Relaxed structures: Ni3Cu3In2

In Ni3Cu3In2 at 3 GPa, every Cu atom was replaced by Pd or Ag. Each began in the structure of Ni3Cu3In2, and the atoms and the lattice relaxed at 3 GPa within its symmetry.

Ni3Pd3In2 (R3m), at 3 GPa, relaxed in r2SCAN (VASP):
{"group": "R3m", "cell": {"a": 4.312, "c": 21.236}, "sites": [["In", "3a", 0, 0, 0.5009], ["In", "3a", 0, 0, 0.9984], ["Ni", "3a", 0, 0, 0.3798], ["Ni", "3a", 0, 0, 0.6286], ["Ni", "3a", 0, 0, 0.7426], ["Pd", "3a", 0, 0, 0.1213], ["Pd", "3a", 0, 0, 0.2578], ["Pd", "3a", 0, 0, 0.8705]]}

Ni3Pd3In2 (R3m), at 3 GPa, relaxed in PBEsol (VASP):
{"group": "R3m", "cell": {"a": 4.286, "c": 21.082}, "sites": [["In", "3a", 0, 0, 0.0015], ["In", "3a", 0, 0, 0.499], ["Ni", "3a", 0, 0, 0.257], ["Ni", "3a", 0, 0, 0.3718], ["Ni", "3a", 0, 0, 0.6204], ["Pd", "3a", 0, 0, 0.1293], ["Pd", "3a", 0, 0, 0.7426], ["Pd", "3a", 0, 0, 0.8784]]}

Ni3Ag3In2 (R3m), at 3 GPa, relaxed in r2SCAN (VASP):
{"group": "R3m", "cell": {"a": 4.392, "c": 21.737}, "sites": [["Ag", "3a", 0, 0, 0.1274], ["Ag", "3a", 0, 0, 0.7423], ["Ag", "3a", 0, 0, 0.878], ["In", "3a", 0, 0, 0.502], ["In", "3a", 0, 0, 0.999], ["Ni", "3a", 0, 0, 0.2588], ["Ni", "3a", 0, 0, 0.3711], ["Ni", "3a", 0, 0, 0.6214]]}

Ni3Ag3In2 (R3m), at 3 GPa, relaxed in PBEsol (VASP):
{"group": "R3m", "cell": {"a": 4.362, "c": 21.552}, "sites": [["Ag", "3a", 0, 0, 0.1274], ["Ag", "3a", 0, 0, 0.7427], ["Ag", "3a", 0, 0, 0.8778], ["In", "3a", 0, 0, 0.5017], ["In", "3a", 0, 0, 0.9992], ["Ni", "3a", 0, 0, 0.2583], ["Ni", "3a", 0, 0, 0.3714], ["Ni", "3a", 0, 0, 0.6216]]}
